Relaxed structures: NbSiC2

Films of NbSiC2 with (10-10) faces were cut to different thicknesses. Each has the bulk's composition, and bare surfaces. Indices refer to the conventional cell of the ordered crystal (P63mc). The in-plane lattice was held at the bulk's, and all atoms relaxed.

The (10-10) surface of NbSiC2 (P63mc), 5.5 Å film, relaxed in LDA (GPAW):
16
Lattice="3.1614 0 0 0 10.9681 0 0 0 17.5635" pbc="T T F"
Nb 0 10.042 6.231
C 1.581 0.194 6.778
C 0 8.381 7.262
Si 1.581 1.905 7.352
C 0 2.674 7.853
Si 1.581 7.537 7.862
C 1.581 5.702 7.99
Nb 0 4.716 8.704
Nb 1.581 10.2 8.86
C 0 0.218 9.574
Si 0 2.053 9.702
C 1.581 8.158 9.711
Si 0 7.389 10.212
C 1.581 2.897 10.302
C 0 5.678 10.785
Nb 1.581 4.558 11.332

The (10-10) surface of NbSiC2 (P63mc), 8.2 Å film, relaxed in LDA (GPAW):
24
Lattice="3.1614 0 0 0 10.9681 0 0 0 20.3017" pbc="T T F"
Nb 0 10.172 6.311
C 1.581 0.334 6.745
C 0 8.374 7.144
Si 1.581 1.926 7.564
Si 1.581 7.538 7.729
C 1.581 5.699 7.799
C 0 2.663 8.123
Nb 0 4.794 8.584
Nb 1.581 10.086 8.759
C 1.581 8.11 9.59
C 0 0.076 9.788
Si 0 1.957 9.915
Si 0 7.441 10.387
C 0 5.56 10.514
C 1.581 2.626 10.712
Nb 1.581 4.602 11.543
Nb 0 10.278 11.718
C 0 8.147 12.179
C 1.581 0.215 12.503
Si 1.581 2.054 12.573
Si 1.581 7.41 12.738
C 0 2.89 13.158
C 1.581 5.818 13.557
Nb 0 4.688 13.991

The (10-10) surface of NbSiC2 (P63mc), 11.0 Å film, relaxed in LDA (GPAW):
32
Lattice="3.1614 0 0 0 10.9681 0 0 0 23.0398" pbc="T T F"
Nb 0 10.259 6.246
C 1.581 0.401 6.752
C 0 8.538 7.229
C 1.581 5.774 7.67
Si 1.581 7.612 7.743
Si 1.581 1.882 7.761
C 0 2.681 8.273
Nb 0 4.829 8.413
Nb 1.581 10.097 8.746
C 1.581 8.081 9.607
C 0 0.087 9.813
Si 0 1.967 10.063
C 0 5.494 10.385
Si 0 7.416 10.378
C 1.581 2.548 10.912
Nb 1.581 4.64 11.391
Nb 0 10.124 11.649
C 0 8.032 12.128
C 1.581 0.01 12.654
Si 1.581 1.932 12.662
Si 1.581 7.451 12.977
C 1.581 5.571 13.227
C 0 2.597 13.433
Nb 0 4.613 14.294
Nb 1.581 10.313 14.627
C 1.581 8.165 14.767
Si 0 2.128 15.297
Si 0 7.366 15.279
C 0 0.29 15.37
C 1.581 3.053 15.811
C 0 5.885 16.288
Nb 1.581 4.775 16.794

The (10-10) surface of NbSiC2 (P63mc), 13.7 Å film, relaxed in LDA (GPAW):
40
Lattice="3.1614 0 0 0 10.9681 0 0 0 25.7779" pbc="T T F"
Nb 0 10.327 6.243
C 1.581 0.456 6.789
C 0 8.613 7.236
C 1.581 5.828 7.561
Si 1.581 7.659 7.727
Si 1.581 1.911 7.844
Nb 0 4.877 8.303
C 0 2.71 8.365
Nb 1.581 10.13 8.755
C 1.581 8.099 9.599
C 0 0.094 9.834
Si 0 1.967 10.146
C 0 5.511 10.259
Si 0 7.43 10.358
C 1.581 2.556 11.018
Nb 1.581 4.655 11.243
Nb 0 10.108 11.681
C 0 7.987 12.133
C 1.581 0.014 12.66
Si 1.581 1.946 12.786
Si 1.581 7.43 12.992
C 1.581 5.498 13.118
C 0 2.503 13.645
Nb 0 4.624 14.097
Nb 1.581 10.139 14.535
C 1.581 8.04 14.759
Si 0 1.946 15.42
C 0 0.027 15.519
Si 0 7.451 15.632
C 0 5.578 15.944
C 1.581 2.615 16.179
Nb 1.581 4.646 17.023
C 0 8.194 17.413
Nb 0 10.361 17.475
Si 1.581 7.395 17.934
Si 1.581 2.175 18.051
C 1.581 0.344 18.217
C 0 3.129 18.542
C 1.581 5.94 18.989
Nb 0 4.843 19.535
